Relaxed structures: Ti4InPbN2

Biaxial strain was applied to Ti4InPbN2 in the (0001) plane. Positive strain is tensile. The atoms and the rest of the lattice relaxed, so that the only stress is the imposed one.

Ti4InPbN2 (P-6m2), relaxed in r2SCAN-L (VASP):
{"group": "P-6m2", "cell": {"a": 3.172, "c": 13.713}, "sites": [["In", "1e", "2/3", "1/3", 0], ["N", "2h", "1/3", "2/3", 0.2494], ["Pb", "1b", 0, 0, 0.5], ["Ti", "2g", 0, 0, 0.174], ["Ti", "2i", "2/3", "1/3", 0.3251]]}

Ti4InPbN2 (P-6m2), -1.2% biaxial strain in the (0001) plane, relaxed in r2SCAN (VASP):
{"group": "P-6m2", "cell": {"a": 3.13, "c": 13.815}, "sites": [["In", "1e", "2/3", "1/3", 0], ["N", "2h", "1/3", "2/3", 0.2491], ["Pb", "1b", 0, 0, 0.5], ["Ti", "2g", 0, 0, 0.1727], ["Ti", "2i", "2/3", "1/3", 0.3265]]}

Ti4InPbN2 (P-6m2), -1.2% biaxial strain in the (0001) plane, relaxed in PBEsol (VASP):
{"group": "P-6m2", "cell": {"a": 3.102, "c": 13.712}, "sites": [["In", "1e", "2/3", "1/3", 0], ["N", "2h", "1/3", "2/3", 0.249], ["Pb", "1b", 0, 0, 0.5], ["Ti", "2g", 0, 0, 0.1729], ["Ti", "2i", "2/3", "1/3", 0.3262]]}

Ti4InPbN2 (P-6m2), -1.2% biaxial strain in the (0001) plane, relaxed in r2SCAN-L (VASP):
{"group": "P-6m2", "cell": {"a": 3.134, "c": 13.828}, "sites": [["In", "1e", "2/3", "1/3", 0], ["N", "2h", "1/3", "2/3", 0.2489], ["Pb", "1b", 0, 0, 0.5], ["Ti", "2g", 0, 0, 0.1727], ["Ti", "2i", "2/3", "1/3", 0.326]]}

Ti4InPbN2 (P-6m2), -2.4% biaxial strain in the (0001) plane, relaxed in r2SCAN (VASP):
{"group": "P-6m2", "cell": {"a": 3.092, "c": 14.051}, "sites": [["In", "1e", "2/3", "1/3", 0], ["N", "2h", "1/3", "2/3", 0.2481], ["Pb", "1b", 0, 0, 0.5], ["Ti", "2g", 0, 0, 0.1703], ["Ti", "2i", "2/3", "1/3", 0.3288]]}

Ti4InPbN2 (P-6m2), -2.4% biaxial strain in the (0001) plane, relaxed in PBEsol (VASP):
{"group": "P-6m2", "cell": {"a": 3.064, "c": 13.935}, "sites": [["In", "1e", "2/3", "1/3", 0], ["N", "2h", "1/3", "2/3", 0.2482], ["Pb", "1b", 0, 0, 0.5], ["Ti", "2g", 0, 0, 0.1706], ["Ti", "2i", "2/3", "1/3", 0.3283]]}

Ti4InPbN2 (P-6m2), -2.4% biaxial strain in the (0001) plane, relaxed in r2SCAN-L (VASP):
{"group": "P-6m2", "cell": {"a": 3.096, "c": 14.066}, "sites": [["In", "1e", "2/3", "1/3", 0], ["N", "2h", "1/3", "2/3", 0.248], ["Pb", "1b", 0, 0, 0.5], ["Ti", "2g", 0, 0, 0.1702], ["Ti", "2i", "2/3", "1/3", 0.3284]]}

Ti4InPbN2 (P-6m2), -3.6% biaxial strain in the (0001) plane, relaxed in r2SCAN (VASP):
{"group": "P-6m2", "cell": {"a": 3.054, "c": 14.178}, "sites": [["In", "1e", "2/3", "1/3", 0], ["N", "2h", "1/3", "2/3", 0.2479], ["Pb", "1b", 0, 0, 0.5], ["Ti", "2g", 0, 0, 0.1696], ["Ti", "2i", "2/3", "1/3", 0.3292]]}

Ti4InPbN2 (P-6m2), -3.6% biaxial strain in the (0001) plane, relaxed in PBEsol (VASP):
{"group": "P-6m2", "cell": {"a": 3.027, "c": 14.069}, "sites": [["In", "1e", "2/3", "1/3", 0], ["N", "2h", "1/3", "2/3", 0.248], ["Pb", "1b", 0, 0, 0.5], ["Ti", "2g", 0, 0, 0.1698], ["Ti", "2i", "2/3", "1/3", 0.3289]]}

Ti4InPbN2 (P-6m2), -3.6% biaxial strain in the (0001) plane, relaxed in r2SCAN-L (VASP):
{"group": "P-6m2", "cell": {"a": 3.058, "c": 14.199}, "sites": [["In", "1e", "2/3", "1/3", 0], ["N", "2h", "1/3", "2/3", 0.2478], ["Pb", "1b", 0, 0, 0.5], ["Ti", "2g", 0, 0, 0.1696], ["Ti", "2i", "2/3", "1/3", 0.329]]}

Ti4InPbN2 (P-6m2), -3.6% biaxial strain in the (0001) plane, other dimensions held, relaxed in r2SCAN (VASP):
{"group": "P-6m2", "cell": {"a": 3.054, "c": 13.694}, "sites": [["In", "1e", "2/3", "1/3", 0], ["N", "2h", "1/3", "2/3", 0.2483], ["Pb", "1b", 0, 0, 0.5], ["Ti", "2g", 0, 0, 0.169], ["Ti", "2i", "2/3", "1/3", 0.3304]]}

Ti4InPbN2 (P-6m2), -3.6% biaxial strain in the (0001) plane, other dimensions held, relaxed in PBEsol (VASP):
{"group": "P-6m2", "cell": {"a": 3.027, "c": 13.596}, "sites": [["In", "1e", "2/3", "1/3", 0], ["N", "2h", "1/3", "2/3", 0.2482], ["Pb", "1b", 0, 0, 0.5], ["Ti", "2g", 0, 0, 0.1692], ["Ti", "2i", "2/3", "1/3", 0.3299]]}

Ti4InPbN2 (P-6m2), -3.6% biaxial strain in the (0001) plane, other dimensions held, relaxed in r2SCAN-L (VASP):
{"group": "P-6m2", "cell": {"a": 3.058, "c": 13.713}, "sites": [["In", "1e", "2/3", "1/3", 0], ["N", "2h", "1/3", "2/3", 0.2481], ["Pb", "1b", 0, 0, 0.5], ["Ti", "2g", 0, 0, 0.1689], ["Ti", "2i", "2/3", "1/3", 0.3299]]}
